Computed properties of Al4B4P2Sb5As (P1)

This crystal was modelled from In2B2PAs3 (Cm; itself made from BAs by substitution) by replacing In by Al, then replacing 83.3% of the As by Sb in an ordered pattern.

VASP relaxed the cell in r2SCAN, with PBE PAW potentials (B, Al, P, As, Sb), a 520 eV cutoff, Gaussian smearing of 0.1 eV. A copy was also relaxed with PBEsol (VASP) and the machine-learned potential PET-MAD-S 1.6.

Computing times, on virtual CPUs of a shared Intel Xeon server
Method | k-points | One run
r2SCAN (VASP) | 6×6×6 | 5 min on 16 CPUs
PBEsol (VASP) | 6×6×6 | 2.9 min on 8 CPUs
PET-MAD-S 1.6 | n/a | under 1 s on 1 CPU
One run is the wall time to compute the 16-atom cell from scratch, at fixed geometry with those k-points, plus any analysis of its bands, orbitals and charges, which differs between methods.

Spin-orbit coupling is left out of the properties listed below, though the crystal holds Sb. The formation energy's elemental references include orthorhombic P.

The crystal is triclinic (P1). Its primitive cell in extended XYZ format, in Å:
16
Lattice="6.0533 3.4514 -1.9315 -6.5778 3.3359 -1.9262 -0.0035 -0.0008 7.7148" pbc="T T T"
B 3.857 2.376 0.076
B 3.813 2.387 3.784
B 0.857 0.947 1.93
B 0.72 0.885 5.794
P -0.679 5.815 1.919
P -0.604 5.846 -1.913
Sb 0.103 1.972 3.855
Sb 0.015 1.949 0.012
Sb 2.753 4.393 -0.015
Sb 2.783 4.455 3.843
Sb -3.497 4.621 3.864
As -3.463 4.676 0.006
Al -2.409 2.302 3.814
Al -2.51 2.424 0.021
Al 0.171 4.637 0.005
Al 0.181 4.666 3.858

Method | Band gap (eV) | Formation energy (eV/atom) | Volume per atom (Å³) | Bulk modulus (GPa)
r2SCAN | 0.07 | 0.149 | 20.68 | n/a
PBEsol | 0.00 | 0.221 | 20.25 | n/a
PET-MAD-S 1.6 | n/a | 0.144 | 20.58 | 73

The r2SCAN gap is so narrow that the bands may be crossed or inverted.

At 0 K, PET-MAD-S 1.6 finds no imaginary vibration at the zone centre. In r2SCAN it is unstable against its elements.